Relaxed structures from a DFT study of Fe on Al's site in MgAl2O4 (Fd-3m)

They can include metastable forms and reference structures, such as a clean host or a free molecule. Learned potentials proposed many of the starting structures, and made any amorphous part.

A periodic cell (Al51FeMg26O104, charge -1, atomic moments summing to 3.9 μB), relaxed in r2SCAN:
182
Lattice="12.1271 4.0424 0 4.0424 0 12.1271 0 -12.1271 4.0424" pbc="T T T"
Mg 9.083 1.013 1.015
O 1.913 -2.121 1.918
O 9.987 -2.131 1.914
O 4.155 0.081 1.876
O 12.234 0.126 1.922
Al 2.022 -4.034 2.027
Al 8.082 -2.02 2.023
Al 6.058 0.001 2.019
Al 12.125 2.027 2.029
O 3.936 -4.146 2.135
O 6.175 -1.911 2.134
O 7.971 -0.11 2.135
O 10.207 2.127 2.131
Mg 7.077 -5.048 3.039
Mg 3.033 -0.991 3.036
Mg 11.109 -1.003 3.023
O 6.181 -8.196 3.935
O 12.002 -5.958 3.912
O 3.933 -5.947 3.933
O 10.202 -4.152 3.913
O 2.131 -4.149 3.932
O 7.972 -1.91 3.935
O 6.17 -0.108 3.935
O 12 2.122 3.938
Al 8.086 -8.087 4.044
Al 2.016 -6.067 4.035
Al 10.102 -6.065 4.035
Al 4.042 -4.04 4.046
Al 12.11 -4.035 4.019
Al 6.06 -2.017 4.044
Al 8.077 0.001 4.047
Al 10.093 2.017 4.043
O 4.159 -10.256 4.113
O 1.869 -7.969 4.111
O 9.997 -7.979 4.15
O 8.196 -6.175 4.149
O 12.228 -2.115 4.14
O 5.954 -3.927 4.153
O 4.149 -2.127 4.152
O 1.872 0.08 4.159
O 9.988 0.107 4.151
O 8.188 1.906 4.155
Mg 0.974 -11.15 5.018
Mg 9.105 -3.026 5.046
Mg 5.051 -7.077 5.057
Mg 5.048 1.025 5.053
Mg 13.138 1.012 5.05
O 5.948 -10.22 5.947
O 1.905 -6.179 5.942
O 10.003 -6.174 5.946
O 12.2 -3.927 5.908
Al 4.008 -10.121 6.035
O 3.861 -8.262 5.979
Al 2 -8.117 6.039
O 8.195 -7.976 5.95
O 4.152 -3.93 5.954
O 5.954 -2.127 5.952
O 8.194 0.108 5.957
O 9.995 1.904 5.955
O 2.082 -10.046 6.125
Al 10.098 -8.086 6.066
Al 8.091 -6.059 6.065
Al 6.068 -4.042 6.067
Al 4.042 -2.021 6.064
Al 12.128 -2.024 6.054
Al 10.106 0 6.064
Al 14.143 4.042 6.061
O 12 -8.203 6.175
O 6.182 -5.949 6.179
O 7.984 -4.145 6.157
O 2.131 -1.915 6.175
O 10.216 -1.904 6.171
O 3.933 -0.112 6.173
O 12.019 -0.107 6.17
Mg 7.066 -9.09 7.079
Mg 3.037 -5.067 7.074
Mg 11.134 -5.054 7.07
Mg 7.075 -1.012 7.076
O 3.867 -10.147 7.912
O 1.946 -8.263 7.904
Al 1.99 -10.125 8.05
O 10.195 -8.205 7.98
O 8.014 -5.915 7.966
O 6.213 -4.123 7.969
O 3.935 -1.915 7.975
O 12.024 -1.906 7.972
O 10.223 -0.107 7.975
Fe 4.043 -8.085 8.084
Al 12.104 -8.099 8.096
Al 6.094 -6.045 8.12
Al 8.108 -4.028 8.074
Al 10.119 -2.016 8.084
Al 4.043 -0.002 8.08
Al 12.135 -0.001 8.08
Al 14.151 2.017 8.083
O 12.197 -6.213 8.203
O 10.017 -3.922 8.189
O 8.211 -2.122 8.188
O 5.953 0.107 8.195
O 14.042 0.109 8.192
O 12.24 1.91 8.192
O 6.139 -7.907 8.266
O 4.218 -6.023 8.258
Mg 9.078 -7.074 9.099
Mg 5.052 -3.051 9.091
Mg 13.146 -3.037 9.09
Mg 9.102 1.003 9.104
O 12.227 -7.982 10.013
O 14.029 -6.178 9.991
O 6.002 -6.124 10.045
O 8.211 -3.923 9.994
O 10.005 -2.127 9.995
O 4.149 0.104 9.992
O 12.241 0.11 9.992
O 14.036 1.912 9.993
Al 8.084 -10.102 10.115
Al 6.084 -8.053 10.131
Al 12.121 -6.068 10.104
Al 4.077 -6.048 10.135
Al 10.113 -4.041 10.103
Al 8.087 -2.026 10.097
Al 6.063 -0.009 10.101
Al 14.154 -0.001 10.108
Al 12.13 2.02 10.104
O 6.18 -9.99 10.227
O 4.223 -7.908 10.19
O 10.209 -5.953 10.223
O 12.017 -4.151 10.219
O 6.172 -1.922 10.209
O 14.264 -1.906 10.222
O 7.977 -0.126 10.204
O 10.224 2.131 10.213
O 8.011 -8.2 10.262
O 3.929 -4.123 10.251
Mg 3.034 -9.092 11.113
Mg 11.106 -9.102 11.124
Mg 11.128 -1.012 11.111
Mg 15.156 3.026 11.112
Mg 7.11 -5.02 11.152
O 7.984 -10.012 12.03
O 14.258 -8.2 12.017
O 12.015 -5.952 12.02
O 10.215 -4.148 12.02
O 7.979 -1.924 12.006
O 6.17 -0.125 12.004
O 14.242 -0.101 12.023
O 12.019 2.13 12.014
Al 6.069 -10.103 12.134
O 6.216 -8.201 12.058
Al 10.109 -6.062 12.134
O 3.926 -5.913 12.057
Al 4.035 -4.026 12.143
Al 12.126 -4.04 12.124
Al 6.064 -2.021 12.127
Al 14.151 -2.016 12.13
Al 8.092 -0.016 12.111
Al 10.103 2.016 12.125
O 4.151 -10.222 12.237
Al 8.101 -8.091 12.151
O 14.031 -3.931 12.234
O 4.149 -2.119 12.248
O 12.235 -2.129 12.239
O 10.012 0.102 12.231
O 10.009 -7.975 12.257
O 8.209 -6.169 12.258
O 5.957 -3.918 12.25
Mg 5.055 -7.074 13.124
Mg 13.135 -7.079 13.13
Mg 9.098 -3.026 13.143
O 5.952 -10.225 14.045
O 10.005 -6.169 14.049
O 12.231 -3.931 14.035
Al 4.039 -10.108 14.139
O 8.207 -7.976 14.059
Al 14.141 -4.045 14.136
O 3.919 -8.194 14.237
Al 10.113 -8.083 14.16
Al 8.088 -6.062 14.158
O 14.25 -5.958 14.248
O 12.023 -8.195 14.261
O 6.174 -5.945 14.252
Mg 7.072 -9.095 15.173

A periodic cell (Al51FeMg26O104, charge +1, atomic moments summing to 2 μB), relaxed in r2SCAN:
182
Lattice="12.1271 4.0424 0 4.0424 0 12.1271 0 -12.1271 4.0424" pbc="T T T"
Mg 9.102 1.007 1.007
O 1.91 -2.135 1.91
O 9.998 -2.129 1.911
O 4.146 0.112 1.919
O 12.237 0.106 1.91
Al 2.021 -4.044 2.023
Al 8.085 -2.02 2.02
Al 6.066 -0.006 2.022
Al 12.126 2.019 2.019
O 3.933 -4.154 2.132
O 6.172 -1.911 2.13
O 7.974 -0.106 2.13
O 10.216 2.131 2.131
Mg 7.076 -5.051 3.027
Mg 3.031 -1.025 3.033
Mg 11.117 -1.012 3.036
O 6.171 -8.198 3.934
O 3.932 -5.957 3.936
O 12.017 -5.952 3.934
O 2.131 -4.155 3.937
O 10.214 -4.153 3.935
O 7.974 -1.911 3.931
O 6.172 -0.109 3.931
O 12.02 2.132 3.929
Al 8.086 -8.086 4.041
Al 2.022 -6.062 4.039
Al 10.102 -6.065 4.041
Al 4.043 -4.043 4.041
Al 12.121 -4.043 4.04
Al 6.064 -2.025 4.042
Al 8.088 -0.003 4.042
Al 10.108 2.019 4.042
O 1.919 0.115 4.146
O 4.147 -10.208 4.157
O 1.919 -7.98 4.158
O 9.995 -7.974 4.152
O 8.189 -6.174 4.154
O 5.955 -3.938 4.155
O 4.154 -2.135 4.155
O 12.24 -2.136 4.156
O 9.997 0.11 4.153
O 8.194 1.912 4.153
Mg 5.073 -7.056 5.042
Mg 1.01 -11.115 5.053
Mg 9.091 -3.032 5.053
Mg 5.072 1 5.07
Mg 13.136 1.011 5.052
O 5.939 -10.213 5.958
Al 4.041 -10.131 6.041
Al 1.995 -8.083 6.048
O 8.192 -7.974 5.954
O 1.913 -6.187 5.957
O 9.994 -6.175 5.953
O 4.154 -3.936 5.957
O 12.235 -3.937 5.96
O 5.954 -2.131 5.956
O 8.192 0.112 5.953
O 9.999 1.912 5.954
Al 10.107 -8.087 6.061
Al 8.089 -6.064 6.061
Al 6.064 -4.037 6.063
Al 4.042 -2.021 6.064
Al 12.119 -2.018 6.065
Al 2.02 -0.006 6.065
Al 10.106 0 6.064
Al 8.093 2.018 6.062
O 2.14 -9.986 6.18
O 3.94 -8.189 6.198
O 12.02 -8.194 6.174
O 6.171 -5.955 6.186
O 7.973 -4.155 6.179
O 2.131 -1.912 6.171
O 10.213 -1.912 6.173
O 3.931 -0.106 6.171
O 12.02 -0.112 6.174
Mg 7.087 -9.113 7.058
Mg 11.103 -5.052 7.074
Mg 3.012 -5.042 7.058
Mg 7.076 -1.011 7.075
O 3.935 -9.977 7.979
O 2.131 -8.197 7.975
O 10.218 -8.196 7.972
O 7.976 -5.959 7.98
O 6.165 -4.156 7.982
O 3.931 -1.907 7.973
O 12.017 -1.912 7.974
O 10.214 -0.109 7.974
Al 1.995 -10.122 8.085
Fe 4.042 -8.085 8.085
Al 12.124 -8.09 8.083
Al 6.089 -6.046 8.084
Al 8.088 -4.037 8.087
Al 10.103 -2.019 8.085
Al 4.041 0.001 8.086
Al 12.124 0.003 8.085
Al 14.147 2.026 8.085
O 5.953 -7.972 8.195
O 4.15 -6.193 8.191
O 12.235 -6.168 8.189
O 9.993 -3.931 8.198
O 8.192 -2.132 8.198
O 5.953 0.113 8.19
O 14.04 0.11 8.197
O 12.238 1.912 8.196
Mg 9.108 -7.075 9.095
Mg 5.054 -3.017 9.095
Mg 13.125 -3.014 9.112
Mg 9.094 1.013 9.091
O 4.145 -7.979 9.971
O 12.239 -7.972 9.99
O 5.944 -6.183 9.99
O 14.04 -6.172 9.983
O 8.191 -3.933 9.996
O 9.995 -2.131 9.996
O 4.152 0.112 9.995
O 12.238 0.107 9.997
O 14.04 1.912 9.997
Al 6.09 -8.086 10.122
Al 12.122 -6.063 10.108
Al 4.043 -6.038 10.128
Al 10.104 -4.04 10.109
Al 8.086 -2.018 10.108
Al 6.063 0.002 10.104
Al 14.146 0.007 10.105
Al 12.127 2.02 10.107
O 6.172 -9.983 10.212
O 7.976 -8.191 10.21
O 10.217 -5.952 10.216
O 3.939 -4.154 10.208
O 12.019 -4.153 10.215
O 6.175 -1.907 10.218
O 14.273 -1.913 10.211
O 7.975 -0.105 10.217
O 10.214 2.13 10.216
Mg 3.011 -9.112 11.127
Mg 11.121 -9.095 11.116
Mg 7.074 -5.054 11.116
Mg 11.11 -1.007 11.119
Mg 15.159 3.034 11.117
O 7.971 -9.991 12.013
O 6.165 -8.189 12.012
O 14.256 -8.189 12.015
O 3.938 -5.961 12.013
O 12.021 -5.953 12.015
O 10.216 -4.153 12.017
O 7.974 -1.911 12.02
O 6.175 -0.107 12.019
O 14.265 -0.114 12.012
O 12.015 2.128 12.021
Al 6.063 -10.108 12.13
Al 8.091 -8.083 12.13
Al 10.108 -6.062 12.128
Al 4.044 -4.037 12.132
Al 12.125 -4.04 12.128
Al 6.064 -2.021 12.127
Al 14.146 -2.021 12.133
Al 8.083 -0.005 12.122
Al 10.109 2.021 12.122
O 4.153 -10.212 12.233
O 9.997 -7.974 12.234
O 8.194 -6.175 12.235
O 5.952 -3.935 12.236
O 14.041 -3.929 12.235
O 4.153 -2.131 12.235
O 12.239 -2.128 12.233
O 9.99 0.115 12.242
Mg 5.053 -7.074 13.148
Mg 13.135 -7.075 13.142
Mg 9.095 -3.034 13.138
O 5.952 -10.214 14.037
O 8.194 -7.974 14.034
O 9.996 -6.176 14.039
O 12.238 -3.93 14.036
Al 4.04 -10.106 14.149
Al 10.107 -8.086 14.146
Al 8.086 -6.063 14.147
Al 14.147 -4.04 14.15
O 3.933 -8.195 14.262
O 12.016 -8.197 14.261
O 6.175 -5.955 14.26
O 14.258 -5.951 14.258
Mg 7.074 -9.095 15.149

A periodic cell (Al51FeMg26O104, charge -2, atomic moments summing to 3.1 μB), relaxed in r2SCAN:
182
Lattice="12.1271 4.0424 0 4.0424 0 12.1271 0 -12.1271 4.0424" pbc="T T T"
Mg 9.071 1.018 1.022
O 4.162 0.053 1.848
O 1.915 -2.112 1.926
O 9.982 -2.132 1.912
O 12.235 0.138 1.929
Al 2.025 -4.027 2.032
Al 8.08 -2.021 2.023
Al 6.053 0.002 2.016
Al 12.122 2.032 2.038
O 3.94 -4.144 2.139
O 6.177 -1.914 2.137
O 7.968 -0.113 2.137
O 10.199 2.125 2.135
Mg 7.079 -5.046 3.047
Mg 3.036 -0.965 3.044
Mg 11.102 -0.995 3.013
O 6.18 -8.195 3.944
O 11.993 -5.961 3.898
O 3.935 -5.948 3.94
O 10.195 -4.154 3.897
O 2.132 -4.147 3.931
O 7.971 -1.909 3.935
O 6.164 -0.106 3.938
O 11.986 2.116 3.945
Al 2.011 -6.07 4.032
Al 10.1 -6.067 4.031
Al 12.102 -4.029 4.004
Al 6.056 -2.012 4.047
Al 8.068 0.003 4.05
Al 10.079 2.014 4.044
O 4.163 -10.283 4.088
Al 8.082 -8.087 4.05
O 1.845 -7.963 4.086
O 9.995 -7.983 4.149
O 8.199 -6.177 4.15
Al 4.042 -4.042 4.054
O 12.218 -2.102 4.126
O 5.953 -3.922 4.153
O 4.146 -2.125 4.152
O 1.841 0.055 4.168
O 9.981 0.105 4.15
O 8.178 1.905 4.157
Mg 0.953 -11.17 4.999
Mg 9.117 -3.02 5.037
Mg 5.032 1.063 5.04
Mg 5.036 -7.093 5.098
Mg 13.139 1.013 5.051
O 5.945 -10.229 5.941
O 3.817 -8.307 5.906
O 1.895 -6.178 5.929
O 10.008 -6.174 5.942
O 12.173 -3.92 5.877
Al 3.981 -10.135 6.028
Al 1.989 -8.136 6.031
O 8.191 -7.977 5.952
O 4.151 -3.932 5.957
O 5.953 -2.125 5.951
Al 12.13 -2.026 6.046
O 8.194 0.105 5.959
O 9.993 1.898 5.957
O 2.049 -10.078 6.093
Al 10.09 -8.087 6.07
Al 8.093 -6.054 6.069
O 7.995 -4.135 6.139
Al 6.074 -4.041 6.069
Al 4.042 -2.021 6.064
Al 10.106 0 6.064
O 11.987 -8.209 6.181
O 6.192 -5.939 6.177
O 2.132 -1.917 6.177
O 10.219 -1.898 6.17
O 3.933 -0.11 6.171
O 12.018 -0.105 6.168
Mg 7.031 -9.075 7.094
Mg 3.052 -5.106 7.088
Mg 11.154 -5.052 7.07
Mg 7.073 -1.013 7.076
O 3.819 -10.243 7.865
O 1.852 -8.308 7.855
Al 1.983 -10.133 8.031
O 10.182 -8.213 7.984
O 8.042 -5.89 7.959
O 6.243 -4.098 7.959
O 3.938 -1.917 7.975
O 12.034 -1.905 7.971
O 10.231 -0.105 7.977
Fe 4.043 -8.085 8.084
Al 12.09 -8.106 8.108
Al 6.102 -6.037 8.139
Al 8.121 -4.021 8.062
Al 10.133 -2.014 8.083
Al 4.043 -0.001 8.073
Al 12.144 -0.004 8.078
Al 14.155 2.012 8.08
O 12.17 -6.237 8.211
O 10.029 -3.915 8.185
O 8.225 -2.116 8.183
O 5.953 0.104 8.196
O 14.048 0.107 8.19
O 12.241 1.909 8.193
O 6.233 -7.861 8.315
O 4.265 -5.927 8.305
Mg 9.058 -7.075 9.099
Mg 5.049 -3.077 9.083
Mg 13.181 -3.052 9.076
Mg 9.11 0.995 9.114
O 12.216 -7.992 10.03
O 14.02 -6.188 9.993
O 8.225 -3.918 9.989
O 10.013 -2.125 9.992
O 4.145 0.101 9.988
O 12.244 0.113 9.99
O 14.035 1.914 9.991
Al 8.081 -10.101 10.124
Al 14.137 -8.086 10.1
Al 6.095 -8.033 10.139
O 6.035 -6.091 10.077
Al 12.118 -6.073 10.1
Al 4.104 -6.034 10.142
Al 10.122 -4.041 10.099
Al 8.09 -2.031 10.09
Al 6.059 -0.016 10.096
Al 14.158 -0.001 10.112
Al 12.132 2.021 10.104
O 6.189 -9.992 10.24
O 10.203 -5.954 10.227
O 12.021 -4.15 10.217
O 6.17 -1.931 10.201
O 14.267 -1.898 10.228
O 7.976 -0.138 10.198
O 10.23 2.131 10.215
O 8.038 -8.207 10.293
O 4.268 -7.862 10.264
O 3.922 -4.095 10.28
Mg 3.049 -9.077 11.072
Mg 11.095 -9.107 11.132
Mg 11.141 -1.018 11.106
Mg 15.154 3.023 11.11
Mg 7.132 -5 11.171
O 7.993 -10.025 12.043
O 14.259 -8.205 12.017
O 12.012 -5.95 12.02
O 10.217 -4.145 12.02
O 7.979 -1.934 11.997
O 6.169 -0.135 11.993
O 14.229 -0.092 12.033
O 12.017 2.131 12.013
Al 6.073 -10.1 12.137
O 6.239 -8.206 12.084
Al 10.111 -6.061 12.139
O 3.921 -5.886 12.081
Al 12.129 -4.04 12.119
Al 6.064 -2.021 12.127
Al 14.155 -2.012 12.127
Al 8.098 -0.027 12.101
Al 10.099 2.012 12.128
O 4.149 -10.222 12.23
Al 8.109 -8.098 12.166
Al 4.029 -4.015 12.153
O 14.032 -3.933 12.225
O 12.237 -2.132 12.241
O 10.025 0.092 12.222
O 10.016 -7.974 12.273
O 8.219 -6.167 12.272
O 5.959 -3.908 12.262
O 4.149 -2.109 12.258
Mg 5.055 -7.073 13.109
Mg 13.133 -7.081 13.123
Mg 9.1 -3.024 13.145
O 5.95 -10.229 14.048
O 12.228 -3.934 14.033
Al 4.035 -10.107 14.129
O 8.214 -7.976 14.073
O 10.01 -6.166 14.057
Al 14.139 -4.049 14.123
O 3.913 -8.193 14.224
Al 10.115 -8.079 14.173
Al 8.091 -6.063 14.169
O 14.244 -5.961 14.24
O 6.176 -5.94 14.249
O 12.025 -8.194 14.264
Mg 7.071 -9.096 15.188

A periodic cell (Al51FeMg26O104, atomic moments summing to 4.8 μB), relaxed in r2SCAN:
182
Lattice="12.1271 4.0424 0 4.0424 0 12.1271 0 -12.1271 4.0424" pbc="T T T"
Mg 9.092 1.01 1.011
O 1.911 -2.128 1.914
O 9.994 -2.131 1.911
O 4.151 0.092 1.893
O 12.236 0.117 1.916
Al 2.021 -4.039 2.024
Al 8.084 -2.02 2.02
Al 6.061 -0.002 2.019
Al 12.125 2.024 2.025
O 3.934 -4.149 2.133
O 6.175 -1.912 2.132
O 7.973 -0.109 2.132
O 10.211 2.129 2.131
Mg 7.078 -5.049 3.033
Mg 3.032 -1.008 3.033
Mg 11.113 -1.007 3.029
O 6.176 -8.198 3.934
O 3.932 -5.951 3.933
O 12.011 -5.954 3.925
O 2.131 -4.152 3.935
O 10.209 -4.152 3.923
O 7.975 -1.911 3.932
O 6.173 -0.112 3.931
O 12.009 2.127 3.935
Al 8.086 -8.086 4.043
Al 2.018 -6.065 4.039
Al 10.103 -6.064 4.038
Al 4.043 -4.041 4.043
Al 12.116 -4.038 4.029
Al 6.065 -2.022 4.043
Al 8.083 -0.002 4.044
Al 10.1 2.017 4.042
O 4.152 -10.234 4.135
O 1.893 -7.975 4.133
O 12.234 -2.125 4.147
O 9.996 -7.976 4.151
O 8.192 -6.175 4.153
O 5.955 -3.933 4.154
O 4.153 -2.13 4.152
O 1.892 0.092 4.153
O 9.993 0.108 4.153
O 8.193 1.908 4.157
Mg 0.994 -11.132 5.037
Mg 5.061 -7.067 5.043
Mg 9.1 -3.029 5.048
Mg 5.06 1 5.061
Mg 13.136 1.012 5.051
O 12.218 -3.933 5.933
O 5.944 -10.216 5.955
Al 4.025 -10.133 6.037
Al 1.994 -8.103 6.036
O 8.195 -7.973 5.952
O 1.912 -6.184 5.953
O 9.997 -6.174 5.95
O 4.155 -3.93 5.953
O 5.955 -2.128 5.954
O 8.193 0.11 5.956
O 9.996 1.908 5.954
O 3.901 -8.226 6.081
Al 10.103 -8.086 6.063
Al 8.088 -6.06 6.065
Al 6.068 -4.039 6.066
Al 4.043 -2.021 6.064
Al 12.126 -2.022 6.059
Al 10.106 0 6.064
Al 8.087 2.022 6.069
Al 14.144 4.039 6.061
O 2.112 -10.015 6.155
O 12.011 -8.198 6.177
O 6.174 -5.953 6.183
O 7.981 -4.148 6.167
O 2.13 -1.914 6.173
O 10.216 -1.909 6.173
O 3.93 -0.112 6.174
O 12.02 -0.11 6.171
Mg 7.085 -9.103 7.068
Mg 11.118 -5.054 7.072
Mg 3.026 -5.043 7.066
Mg 7.077 -1.012 7.076
O 3.901 -10.089 7.944
O 2.038 -8.227 7.943
O 10.206 -8.201 7.976
O 7.994 -5.936 7.974
O 6.193 -4.134 7.975
O 3.932 -1.912 7.975
O 12.02 -1.908 7.971
O 10.219 -0.108 7.974
Al 1.993 -10.133 8.067
Fe 4.043 -8.085 8.085
Al 12.113 -8.095 8.091
Al 6.091 -6.037 8.102
Al 8.098 -4.033 8.079
Al 10.111 -2.017 8.085
Al 4.042 -0.002 8.084
Al 12.129 0.002 8.083
Al 14.147 2.022 8.084
O 6.048 -7.944 8.227
O 12.217 -6.191 8.195
O 4.184 -6.082 8.226
O 10.005 -3.927 8.194
O 8.203 -2.127 8.193
O 5.953 0.11 8.192
O 14.039 0.112 8.196
O 12.237 1.911 8.195
Mg 9.093 -7.074 9.098
Mg 5.053 -3.034 9.094
Mg 13.128 -3.025 9.102
Mg 9.099 1.007 9.098
O 12.232 -7.979 10.003
O 5.973 -6.155 10.015
O 14.038 -6.174 9.987
O 8.201 -3.929 9.993
O 10.001 -2.129 9.996
O 4.151 0.106 9.994
O 12.24 0.109 9.995
O 14.038 1.913 9.995
Al 6.091 -8.067 10.135
O 4.184 -7.944 10.088
Al 12.124 -6.067 10.105
Al 4.06 -6.037 10.132
Al 10.108 -4.041 10.106
Al 8.087 -2.023 10.102
Al 6.063 -0.004 10.103
Al 14.151 0.003 10.108
Al 12.128 2.02 10.106
O 6.173 -9.987 10.217
O 7.993 -8.195 10.237
O 10.215 -5.953 10.219
O 12.017 -4.154 10.217
O 3.934 -4.134 10.234
O 6.174 -1.914 10.213
O 14.268 -1.911 10.215
O 7.976 -0.116 10.211
O 10.218 2.13 10.216
Mg 3.024 -9.102 11.127
Mg 11.113 -9.099 11.121
Mg 7.09 -5.038 11.133
Mg 11.12 -1.01 11.116
Mg 15.158 3.03 11.116
O 7.978 -10.002 12.023
O 6.191 -8.195 12.037
O 14.257 -8.195 12.015
O 12.019 -5.953 12.017
O 3.933 -5.935 12.035
O 10.216 -4.151 12.019
O 7.977 -1.917 12.011
O 6.174 -0.115 12.012
O 14.253 -0.107 12.019
O 12.016 2.129 12.018
Al 6.067 -10.105 12.131
Al 8.096 -8.088 12.141
Al 10.109 -6.063 12.131
Al 4.039 -4.032 12.137
Al 12.126 -4.041 12.126
Al 6.064 -2.021 12.127
Al 14.15 -2.017 12.129
Al 8.089 -0.011 12.117
Al 10.104 2.017 12.125
O 4.153 -10.219 12.237
O 10.002 -7.975 12.246
O 8.201 -6.173 12.245
O 5.954 -3.927 12.243
O 14.035 -3.929 12.235
O 4.151 -2.125 12.243
O 12.239 -2.13 12.236
O 10.002 0.107 12.235
Mg 5.054 -7.072 13.137
Mg 13.134 -7.078 13.136
Mg 9.097 -3.03 13.139
O 5.952 -10.22 14.04
O 8.201 -7.975 14.048
O 10.001 -6.172 14.044
O 12.234 -3.931 14.035
Al 4.039 -10.108 14.146
Al 14.144 -4.043 14.143
O 3.926 -8.195 14.249
Al 10.111 -8.084 14.154
Al 8.088 -6.062 14.152
O 12.02 -8.196 14.261
O 14.254 -5.956 14.252
O 6.175 -5.95 14.257
Mg 7.073 -9.097 15.16

A periodic cell (Al51FeMg26O104, charge +2, atomic moments summing to 2.9 μB), relaxed in r2SCAN:
182
Lattice="12.1271 4.0424 0 4.0424 0 12.1271 0 -12.1271 4.0424" pbc="T T T"
Mg 9.107 1.004 1.004
O 1.909 -2.14 1.907
O 10 -2.129 1.912
O 4.141 0.116 1.929
O 12.236 0.102 1.91
Al 2.021 -4.045 2.02
Al 8.085 -2.02 2.02
Al 6.069 -0.012 2.02
Al 12.127 2.019 2.018
O 3.931 -4.156 2.132
O 6.171 -1.912 2.129
O 7.973 -0.103 2.129
O 10.217 2.133 2.129
Mg 7.078 -5.05 3.022
Mg 3.032 -1.041 3.03
Mg 11.118 -1.013 3.041
O 6.169 -8.203 3.934
O 3.928 -5.958 3.935
O 12.021 -5.949 3.943
O 2.132 -4.158 3.94
O 10.213 -4.152 3.941
O 7.973 -1.911 3.931
O 6.172 -0.108 3.927
O 12.023 2.133 3.929
Al 8.088 -8.087 4.038
Al 2.021 -6.059 4.033
Al 10.102 -6.064 4.042
Al 4.044 -4.042 4.038
Al 12.115 -4.045 4.038
Al 6.067 -2.027 4.04
Al 8.091 -0.006 4.041
Al 10.113 2.018 4.04
O 1.93 0.116 4.141
O 4.142 -10.198 4.161
O 1.928 -7.985 4.16
O 9.994 -7.972 4.154
O 8.184 -6.174 4.156
O 5.956 -3.942 4.157
O 4.157 -2.137 4.157
O 12.244 -2.142 4.16
O 9.998 0.111 4.155
O 8.194 1.914 4.157
Mg 5.09 -7.04 5.02
Mg 13.134 1.011 5.05
Mg 1.016 -11.112 5.057
Mg 9.085 -3.033 5.056
Mg 5.089 0.978 5.086
O 5.932 -10.209 5.962
Al 4.052 -10.147 6.024
Al 1.981 -8.076 6.024
O 8.19 -7.97 5.955
O 1.919 -6.197 5.963
O 9.99 -6.176 5.955
O 4.158 -3.938 5.957
O 12.243 -3.942 5.972
O 5.954 -2.129 5.956
O 8.189 0.115 5.953
O 10 1.915 5.953
Al 10.111 -8.087 6.059
Al 8.092 -6.064 6.058
Al 6.065 -4.03 6.06
Al 4.043 -2.021 6.064
Al 12.113 -2.016 6.064
Al 2.02 -0.012 6.067
Al 10.107 0 6.063
Al 8.1 2.016 6.063
O 2.162 -9.965 6.203
O 3.954 -8.173 6.22
O 12.026 -8.189 6.176
O 6.165 -5.96 6.198
O 7.967 -4.158 6.187
O 2.131 -1.913 6.171
O 10.213 -1.915 6.174
O 3.927 -0.105 6.17
O 12.024 -0.115 6.174
Mg 7.108 -9.132 7.04
Mg 2.996 -5.02 7.041
Mg 11.093 -5.053 7.073
Mg 7.078 -1.011 7.077
O 3.954 -9.95 7.995
O 2.176 -8.174 7.996
O 10.221 -8.194 7.971
O 7.967 -5.97 7.986
O 6.154 -4.158 7.986
O 3.928 -1.905 7.971
O 12.018 -1.914 7.97
O 10.215 -0.111 7.972
Al 1.982 -10.146 8.093
Fe 4.042 -8.085 8.085
Al 12.121 -8.095 8.079
Al 6.102 -6.023 8.077
Al 8.09 -4.032 8.091
Al 10.099 -2.018 8.087
Al 4.041 0 8.089
Al 12.121 0.005 8.085
Al 14.145 2.028 8.087
O 5.908 -7.996 8.173
O 4.131 -6.219 8.175
O 12.245 -6.157 8.184
O 9.991 -3.933 8.198
O 8.189 -2.132 8.198
O 5.953 0.116 8.187
O 14.04 0.108 8.2
O 12.239 1.911 8.196
Mg 9.119 -7.074 9.096
Mg 5.053 -3.001 9.098
Mg 13.104 -2.995 9.131
Mg 9.094 1.014 9.086
O 4.131 -7.996 9.95
O 12.244 -7.969 9.982
O 5.923 -6.205 9.966
O 14.047 -6.167 9.972
O 8.185 -3.938 9.994
O 9.995 -2.133 9.997
O 4.153 0.114 9.995
O 12.24 0.103 9.998
O 14.041 1.913 9.998
Al 6.104 -8.094 10.145
Al 12.119 -6.064 10.111
Al 4.033 -6.022 10.146
Al 10.101 -4.04 10.11
Al 8.085 -2.019 10.109
Al 6.064 0.003 10.107
Al 14.144 0.013 10.106
Al 12.127 2.02 10.106
O 6.166 -9.973 10.206
O 7.969 -8.185 10.197
O 10.221 -5.951 10.214
O 3.944 -4.158 10.198
O 12.022 -4.157 10.213
O 6.176 -1.902 10.22
O 14.281 -1.918 10.207
O 7.976 -0.102 10.217
O 10.213 2.129 10.214
Mg 2.995 -9.129 11.15
Mg 11.127 -9.094 11.113
Mg 7.069 -5.057 11.113
Mg 11.105 -1.004 11.122
Mg 15.16 3.038 11.119
O 7.969 -9.985 12.009
O 6.157 -8.185 12.01
O 14.256 -8.185 12.012
O 3.943 -5.971 12.009
O 12.027 -5.953 12.013
O 10.218 -4.155 12.015
O 7.975 -1.909 12.02
O 6.178 -0.102 12.024
O 14.271 -0.117 12.009
O 12.014 2.127 12.024
Al 6.064 -10.111 12.136
Al 8.097 -8.082 12.131
Al 10.109 -6.063 12.127
Al 4.046 -4.034 12.136
Al 12.124 -4.04 12.131
Al 6.064 -2.021 12.127
Al 14.144 -2.019 12.139
Al 8.082 -0.008 12.118
Al 10.111 2.019 12.115
O 4.157 -10.211 12.234
O 9.998 -7.975 12.228
O 8.19 -6.178 12.227
O 5.949 -3.94 12.23
O 14.043 -3.924 12.235
O 4.153 -2.133 12.234
O 12.241 -2.127 12.23
O 9.983 0.118 12.245
Mg 13.134 -7.077 13.147
Mg 9.095 -3.038 13.136
Mg 5.052 -7.074 13.16
O 5.951 -10.213 14.035
O 8.195 -7.974 14.031
O 9.996 -6.176 14.037
O 12.24 -3.928 14.034
Al 10.109 -8.087 14.141
Al 8.088 -6.062 14.142
Al 4.04 -10.108 14.155
Al 14.145 -4.041 14.155
O 3.932 -8.196 14.266
O 12.015 -8.199 14.262
O 6.176 -5.956 14.262
O 14.259 -5.951 14.259
Mg 7.076 -9.096 15.137
